Orthorhombic Y2Ga4ScAlN8 from first principles

Y2Ga4ScAlN8 was derived from YGa2AlN4 (Pmm2; itself made from GaAlN2 by substitution) by replacing 50% of the Al by Sc in an ordered pattern.

VASP relaxed the cell in HSE06, with PBE PAW potentials (N, Al, Sc_sv, Ga_d, Y_sv), a 520 eV cutoff, Gaussian smearing of 0.02 eV, 25% exact exchange screened at 0.2 1/Å, and energies, forces and stresses corrected to twice the k-points along each axis by r2SCAN's change. A copy was also relaxed with r2SCAN (VASP).

Computing times, on virtual CPUs of a shared Intel Xeon server
Method | k-points | One run
HSE06 (VASP) | 2×2×2 | 9.3 min on 12 CPUs
r2SCAN (VASP) | 5×5×4 | 3.6 min on 4 CPUs
rSCAN (VASP) | 5×5×4 | 9.5 min on 2 CPUs
SCAN0 (VASP) | 3×3×2 | 9.3 min on 16 CPUs
HSE06+BSE (VASP) | 5×5×4 | 38 min on 16 CPUs
One run is the wall time to compute the 16-atom cell from scratch, at fixed geometry with those k-points, plus any analysis of its bands, orbitals and charges, which differs between methods. Semilocal runs correct the energies, forces and stresses of HSE06 (VASP) for a coarse k-mesh, and a single run's time leaves them out. The time of a method with +BSE in its name includes its semilocal bands and screening, but not the run whose gap it borrows.

Optical values are for the mean permittivity over polarisations, from direct transitions, broadened by 0.1 eV or more, and lack excitons, local fields and phonons. They have a k-mesh of their own (8×8×6), which can leave them a few per cent off. For HSE06 they come from its own bands, often on a coarser mesh. The onset of absorption is not the band gap. In tests on known crystals, it was typically 23% too low in PBEsol and 8% too low in r2SCAN, but 9% too high with the hybrid HSE06. The HSE06 k-mesh is coarse, which can put its gap about 0.1 eV off.

The crystal is orthorhombic (Amm2). Its primitive cell in extended XYZ format, in Å:
16
Lattice="-3.3715 0 -4.5501 3.3715 0 -4.5501 0 -6.8215 0" pbc="T T T"
N -0.141 0 -7.906
N 0.141 0 -3.356
N 1.686 -1.586 -5.598
N -1.686 -1.49 -5.597
N -0.013 -3.411 -8.224
N 0.013 -3.411 -3.674
N 1.686 -5.236 -5.598
N -1.686 -5.331 -5.597
Sc -1.686 0 -2.313
Al -1.686 0 -6.771
Ga 3.344 -1.598 -4.551
Ga 0.027 -1.598 -4.551
Ga 3.344 -5.223 -4.551
Ga 0.027 -5.223 -4.551
Y -1.686 -3.411 -2.286
Y -1.686 -3.411 -6.781

Property | HSE06 | r2SCAN
Band gap (eV) | 2.73 | 1.89
Formation energy (eV/atom) | −0.978 | −1.074
Volume per atom (Å³) | 13.08 | 13.14
Onset of strong absorption (10 per μm), in eV | 4.24 | 3.49

In HSE06 the gap is indirect; the valence edge is mainly N p. SCAN0 typically makes a semiconductor's gap 0.7 eV too wide. The hybrid SCAN0 in the program VASP disagrees on the band gap, giving 3.64 eV. Excitons were added by the Bethe-Salpeter equation (HSE06+BSE, in VASP), on r2SCAN bands moved rigidly to the gap of HSE06. The equation's k-mesh and limited bands can put its refractive index 5% off, or 10% near the absorption edge. HSE06's gap is often 1 to 3 eV too narrow in a wide-gap crystal, and about 1 eV in a thin film, which puts the excitons too low by as much, and an index up to 15% too high. In HSE06+BSE, the mean refractive index at 589 nm is 2.59.

At 0 K, the machine-learned potential PET-OMAD-S finds no imaginary vibration at the zone centre. Its HSE06 energy of mixing from YGa2AlN4 and YGa2ScN4 in the Pmm2 structure is +6 meV/atom.